Crystal record: Li2HgI4 (P-42m)

This crystal was derived from Cu2HgI4 (P-42m) by replacing Cu by Li.

How was it computed?
VASP relaxed the cell in PBE, with PBE PAW potentials (Li_sv, I, Hg), a 520 eV cutoff, Gaussian smearing of 0.02 eV. That geometry also served for the hybrid PBE0 (PySCF). A copy was also relaxed with the machine-learned potential PET-OMat-S.

Computing times, on virtual CPUs of a shared server
Method | k-points | One run
PBE (VASP) | 4×4×4 | not given
PBE0 (PySCF) | 3×3×2 | 49 min on 1 CPU
PET-OMat-S | n/a | under 1 s on 1 CPU
One run is the wall time to compute the 7-atom cell from scratch, at fixed geometry with those k-points, plus any analysis of its bands, orbitals and charges, which differs between methods.

Spin-orbit coupling is left out of the properties listed below, though the crystal holds Hg and I. The formation energy's elemental references include the I2 molecule.

Where are the atoms?
The crystal is tetragonal (P-42m). Its primitive cell in extended XYZ format, in Å:
7
Lattice="6.5347 0 0 0 6.5347 0 0 0 6.2993" pbc="T T T"
Li 0 3.267 3.15
Li 3.267 0 3.15
I 1.691 1.691 1.588
I 4.844 4.844 1.588
I 1.691 4.844 4.711
I 4.844 1.691 4.711
Hg 0 0 0

Li has 4 I at 2.79 Å; Hg has 4 I at 2.87 Å.

What does the calculation predict?
Property | Method and value
Band gap (eV) | PBE gives 1.63, PBE0 gives 3.24
Formation energy (eV/atom) | PBE gives −0.943, PET-OMat-S gives −0.949
Volume per atom (Å³) | PBE gives 38.43, PET-OMat-S gives 38.52
Mean static permittivity | PBE gives 7.5
Bulk modulus (GPa) | PBE gives 10, PET-OMat-S gives 11
Harmonic-mean hole mass (m_e) | PBE gives 0.74

In PBE the gap is direct; the valence edge is mainly I p; the conduction edge is mainly Hg s and I p. Local-orbital PBE+D3(BJ) in the program CP2K disagrees on the volume per atom, giving 34.97 Å³.

What is known of its stability?
At 0 K, PBE finds no imaginary vibration at the zone centre.